KInHf2O6 (P4/mmm)

KInHf2O6 was built from KScHf2O6 (P4/mmm; itself made from BaTiO3 by substitution) by replacing Sc by In.

r2SCAN: meta-GGA DFT (VASP), gave the structure
HSE06: hybrid DFT (VASP), at the r2SCAN geometry
PBEsol: plane-wave DFT (VASP), relaxed for itself
SevenNet-0: machine-learned potential, relaxed for itself

Computing times, on virtual CPUs of a shared server
Method | k-points | One run
r2SCAN (VASP) | 7×7×3 | not given
r2SCAN (GPAW) | 7×7×3 | 9.5 min on 6 CPUs
PBEsol (VASP) | 7×7×3 | not given
SCAN (VASP) | 7×7×3 | not given
HSE06 (VASP) | 4×4×2 | not given
SevenNet-0 | n/a | under 1 s on 1 CPU
One run is the wall time to compute the 10-atom cell from scratch, at fixed geometry with those k-points, plus any analysis of its bands, orbitals and charges, which differs between methods.

A machine-learned potential finds that this structure, once disturbed, distorts and gains at least 189 meV per atom.

The crystal is tetragonal (P4/mmm). Its primitive cell in POSCAR format:
KInHf2O6
1.0
4.068 0 0
0 4.068 0
0 0 8.0866
O K In Hf
6 1 1 2
Direct
0 0 0
0.5 0 0.7896
0 0.5 0.7896
0 0 0.5
0.5 0 0.2104
0 0.5 0.2104
0.5 0.5 0.5
0.5 0.5 0
0 0 0.754
0 0 0.246

At 0 K, PBEsol finds it unstable, with imaginary vibration at the zone centre (down to 240i cm⁻¹).

Property | r2SCAN | HSE06 | PBEsol | SevenNet-0
Band gap (eV) | 0.48 | 1.25 | 0.10 | n/a
Formation energy (eV/atom) | −2.796 | n/a | −2.585 | −2.542
Volume per atom (Å³) | 13.38 | n/a | 13.35 | 13.86
Harmonic-mean electron mass (m_e) | 0.366 | n/a | n/a | n/a
Highest TO phonon at Γ (cm⁻¹) | n/a | n/a | 859 | 736

In r2SCAN the gap is indirect; the valence edge is mainly O p; the conduction edge is mainly In s and O p.